Zr6FeGa5 (Immm)

This crystal was modelled from Zr6FeZn5 (Immm) by replacing Zn by Ga.

How was it computed?
PBEsol: plane-wave DFT (our DFT code), gave the structure
HSE06: hybrid DFT (our DFT code), at the PBEsol geometry
r2SCAN: meta-GGA DFT (GPAW), at the PBEsol geometry

Computing times, on virtual CPUs of a shared AMD EPYC server
Method | k-points | One run
PBEsol (our DFT code) | 7×7×7 | 2.3 min on 1 CPU
r2SCAN (GPAW) | 7×7×7 | not given
HSE06 (our DFT code) | 7×7×7 | 3.1 min on 16 CPUs
PBEsol+DMFT (w2dynamics) | 8×8×8 | not given
One run is the wall time to compute the 12-atom cell from scratch, at fixed geometry with those k-points, plus any analysis of its bands, orbitals and charges, which differs between methods. DMFT's k-points and times are for primitive cells, which can have fewer atoms, and one run covers its bands and all the iterations of its loop.

The cell's proportions changed by 30% as it relaxed. HSE06 tends to make a metal's bands too wide and its moments too large, so a GGA is often nearer to measurement. The density of states is a broadened average over interpolated bands, and can be 20% or more from the value at the Fermi level itself. Bulk Zr6FeGa5 was computed with parallel spins. At its relaxed geometry under PBEsol, the lower of two antiparallel starts ends within 15 meV per magnetic atom, so the true order is left open.

Where are the atoms?
data_Zr6FeGa5
_symmetry_space_group_name_H-M 'Immm'
_symmetry_Int_Tables_number 71
_cell_length_a 4.236
_cell_length_b 7.785
_cell_length_c 12.912
_cell_angle_alpha 90
_cell_angle_beta 90
_cell_angle_gamma 90
loop_
_atom_site_label
_atom_site_fract_x
_atom_site_fract_y
_atom_site_fract_z
Fe1 0.5 0 0
Ga1 0 0 0.5
Ga2 0 0 0.1646
Ga3 0 0.5 0.1617
Zr1 0 0.2354 0
Zr2 0 0.2561 0.3337

What does the calculation predict?
Property | Method and value
Formation energy (eV/atom) | PBEsol gives −0.486
Spin moment per atom (μB) | PBEsol gives 0.12, HSE06 gives 0.20, r2SCAN gives 0.17
Volume per atom (Å³) | PBEsol gives 17.74
Bulk modulus (GPa) | PBEsol gives 116
Density of states within 0.4 eV of E_F (states/eV per atom) | PBEsol gives 0.74, HSE06 gives 0.50, r2SCAN gives 0.65

It has no band gap in PBEsol, and the states at the Fermi level are mainly Zr d. It has none in HSE06 either. The machine-learned potential SevenNet-l3i5 has no result, as it relaxes the crystal to another structure. Dynamical mean-field theory (PBEsol+DMFT in w2dynamics; U = 6.6 eV and J = 0.82 eV on Fe d) describes the paramagnet at 600 K. Such results depend on U and J. The paramagnet is a metal whose quasiparticles are damped, so its mass enhancement is rough. It has a mass enhancement of 1.9 and unscreened d moments of up to 1.5 μB.

What is known of its stability?
At 0 K, PBEsol finds no imaginary vibration at the zone centre.